Relaxed structures: ZrSi2

Films of ZrSi2 with (001) faces were cut to different thicknesses. Each has the bulk's composition, and bare surfaces. The in-plane lattice was held at the bulk's, and all atoms relaxed.

ZrSi2 (Cmcm), relaxed in PBE (Quantum ESPRESSO):
{"group": "Cmcm", "cell": {"a": 3.703, "b": 14.788, "c": 3.678}, "sites": [["Si", "4c", 0, 0.2503, 0.25], ["Si", "4c", 0, 0.4469, 0.75], ["Zr", "4c", 0, 0.1054, 0.75]]}

The (001) surface of ZrSi2 (Cmcm), 3.7 Å film, relaxed in PBE (Quantum ESPRESSO):
6
Lattice="7.6224 0 0 -0.8996 3.5923 0 0 0 14.8399" pbc="T T F"
Si 6.639 1.663 6.365
Zr 1.411 0.353 6.643
Si 2.943 2.646 6.724
Si 3.78 0.947 8.116
Zr 5.311 3.239 8.197
Si 0.084 1.93 8.475

The (001) surface of ZrSi2 (Cmcm), 5.5 Å film, relaxed in PBE (Quantum ESPRESSO):
9
Lattice="7.6224 0 0 -0.8996 3.5923 0 0 0 16.6797" pbc="T T F"
Si 6.596 1.652 6.412
Zr 1.432 0.359 6.524
Si 3.04 2.67 6.63
Si 3.536 0.885 8.34
Si 0.314 1.987 8.34
Zr 5.238 3.221 8.34
Si 3.04 2.67 10.05
Zr 1.432 0.359 10.156
Si 6.596 1.652 10.268

The (001) surface of ZrSi2 (Cmcm), 7.4 Å film, relaxed in PBE (Quantum ESPRESSO):
12
Lattice="7.6224 0 0 -0.8996 3.5923 0 0 0 18.5196" pbc="T T F"
Si 6.666 1.669 6.388
Zr 1.467 0.367 6.569
Si 3.068 2.677 6.623
Si 3.575 0.895 8.271
Zr 5.263 3.227 8.258
Si 0.334 1.992 8.372
Si 6.389 1.6 10.147
Si 3.148 2.697 10.249
Zr 1.46 0.366 10.261
Si 3.655 0.915 11.897
Zr 5.256 3.225 11.951
Si 0.057 1.923 12.132

The (001) surface of ZrSi2 (Cmcm), 9.2 Å film, relaxed in PBE (Quantum ESPRESSO):
15
Lattice="7.6224 0 0 -0.8996 3.5923 0 0 0 20.3595" pbc="T T F"
Si 6.623 1.658 6.378
Zr 1.454 0.364 6.568
Si 3.059 2.675 6.616
Si 3.563 0.892 8.292
Si 0.277 1.978 8.349
Zr 5.23 3.219 8.285
Zr 1.482 0.371 10.18
Si 6.374 1.596 10.18
Si 3.126 2.691 10.18
Si 0.277 1.978 12.011
Si 3.563 0.892 12.067
Zr 5.23 3.219 12.075
Si 3.059 2.675 13.743
Zr 1.454 0.364 13.791
Si 6.623 1.658 13.982
